Magnetic moments of GdOs4B4 (P42/n)

The starting structure is that of EuOs4B4 (P42/n), with Eu replaced by Gd.

VASP relaxed the atoms and the lattice in PBE+U, with PBE PAW potentials (B, Gd, Os), a 520 eV cutoff, Gaussian smearing of 0.1 eV, U = 6 eV on Gd f and 4×4×7 k-points along the computed cell's own vectors. The spins are collinear and spin–orbit coupling is left out, so no moment has an orbital part. An atom's moment is the part within a sphere round it, so the atoms' moments needn't add up to the cell's. In a test, a search of spin orders like the one below ended with antiparallel spins for three in four known antiferromagnets, and with parallel ones for seven in eight ferromagnets.

Computing times, on virtual CPUs of a shared Intel Xeon server
Method | k-points | Work | Runs | Total CPU time
PBE+U (VASP) | 4×4×7 | 1 cell of 18 atoms, relaxed | 5 | 4.1 h
A total includes any relaxation, mostly from another method's geometry, and further runs for band edges, spin states, other properties or references, whose cells and meshes can differ.

The PBE+U formation energy is against the pure elements, each relaxed by the same method, and has no fitted corrections. In a test on known compounds, such values lay typically 0.05 eV per atom from measured enthalpies, and over 0.18 in one case of ten. It doesn't show whether the crystal is stable against other compounds.

The crystal is tetragonal (P42/n). Its 18-atom cell in POSCAR format:
GdOs4B4
1.0
7.5756 0 0
0 7.5756 0
0 0 4.0185
B Gd Os
8 2 8
Direct
0.6642 0.7815 0.1128
0.3358 0.2185 0.1128
0.2815 0.8358 0.6128
0.7185 0.1642 0.6128
0.8358 0.7185 0.3872
0.1642 0.2815 0.3872
0.2185 0.6642 0.8872
0.7815 0.3358 0.8872
0 0 0
0.5 0.5 0.5
0.1457 0.3922 0.8851
0.8543 0.6078 0.8851
0.8922 0.3543 0.3851
0.1078 0.6457 0.3851
0.3543 0.1078 0.6149
0.6457 0.8922 0.6149
0.6078 0.1457 0.1149
0.3922 0.8543 0.1149

Spin moments in μB, in the same order of atoms:
PBE+U: 0.00 0.00 0.00 0.00 0.00 0.00 0.00 0.00 6.88 −6.88 0.02 0.02 −0.02 −0.02 −0.02 −0.02 0.02 0.02

Property | Method and value
Net spin moment of the 18-atom cell | PBE+U gives 0.00 μB
Formation energy | PBE+U gives −0.365 eV/atom
Volume | PBE+U gives 12.81 Å³ per atom

In PBE+U the state given has antiparallel spins that cancel, and no gap or one of under 0.1 eV. Its spins started with sizes of 7 μB on Gd. The crystal was first relaxed from a start with parallel spins, and one other pattern of signs was then tried at that geometry. That lay 1 meV per atom of Gd below the first state, so it was relaxed in its turn and is the one given. The first had parallel spins, with a net moment of 13.84 μB for this cell. So small a difference leaves the true order open. The relaxation kept the symmetry of the atoms and their starting spins. Any distortions of under 0.02 Å were then averaged out.